Crystal record: Cd4SnSb (P4/mmm)

Cd4SnSb was built from Mg4SnSb (P4/mmm) by replacing Mg by Cd.

The geometry is from PBEsol (our DFT code, 420 eV cutoff) under symmetry constraints. Values from the machine-learned potential MACE-MPA-0 follow a separate relaxation.

Computing times, on virtual CPUs of a shared AMD EPYC server
Method | k-points | One run
PBEsol (our DFT code) | 8×8×6 | 40 s on 1 CPU
revTPSS (VASP) | 8×8×6 | not given
MACE-MPA-0 | n/a | under 1 s on 1 CPU
One run is the wall time to compute the 6-atom cell from scratch, at fixed geometry with those k-points, plus any analysis of its bands, orbitals and charges, which differs between methods.

A machine-learned potential finds that this structure, once disturbed, distorts and gains at least 14 meV per atom. PBEsol: This metal's shear constants change too much with the k-mesh or smearing to give. The plasma energy is the unscreened one, from the bands' slopes on the Fermi surface, which was sampled on a fine grid of its own, and not on the k-mesh. It is not the plasmon's energy, which is shifted by transitions between bands. Among metals that have been measured, Drude fits to optical data mostly come within 10% of such values for simple and noble metals. They are up to about 40% lower for transition metals and their compounds, and lower still for strongly correlated ones. The mean over directions is a root mean square. The product ρλ of resistivity and mean free path follows from the Fermi surface alone, which was sampled on a fine grid of its own, and not on the k-mesh. It assumes one mean free path λ for all electrons, and gives neither ρ nor λ by itself. The smaller it is, the less resistivity a thin film's or wire's surfaces add. As a guide to real films it is rough: among metals that have been measured, fits to resistivity against thickness match it for some, and are larger for most, at times tenfold. The mean over directions is a harmonic one, and can be far from the value in any one direction: here the values in the basal plane and along c differ by a factor of up to 1.8.

The crystal is tetragonal (P4/mmm). Its primitive cell in JSON:
{"lattice_angstrom": [[4.5492, 0.0, 0.0], [0.0, 4.5492, 0.0], [0.0, 0.0, 7.7461]], "species": ["Cd", "Cd", "Cd", "Cd", "Sn", "Sb"], "fractional": [[0.0, 0.5, 0.245], [0.0, 0.5, 0.755], [0.5, 0.0, 0.245], [0.5, 0.0, 0.755], [0.0, 0.0, 0.0], [0.5, 0.5, 0.5]]}

Formation energy (eV/atom): PBEsol gives 0.092, MACE-MPA-0 gives 0.033
Volume per atom (Å³): PBEsol gives 26.72, MACE-MPA-0 gives 28.64
Drude plasma energy (mean over directions), in eV: PBEsol gives 5.33
Resistivity times mean free path, ρλ (mean over directions), in 10⁻¹⁶ Ω m²: PBEsol gives 15.6

It has no band gap in PBEsol, and the states at the Fermi level are mainly Cd s, Sn p and Cd p. VdW-DF2 in the program VASP disagrees on the volume per atom, giving 33.02 Å³. The hybrid HSE06 in our DFT code has no result, as it relaxes the crystal to another structure. The hybrid HISS+SOC in our DFT code has no result, as it relaxes the crystal to another structure.

At 0 K, PBEsol finds it unstable against strain. In PBEsol it is unstable against its elements.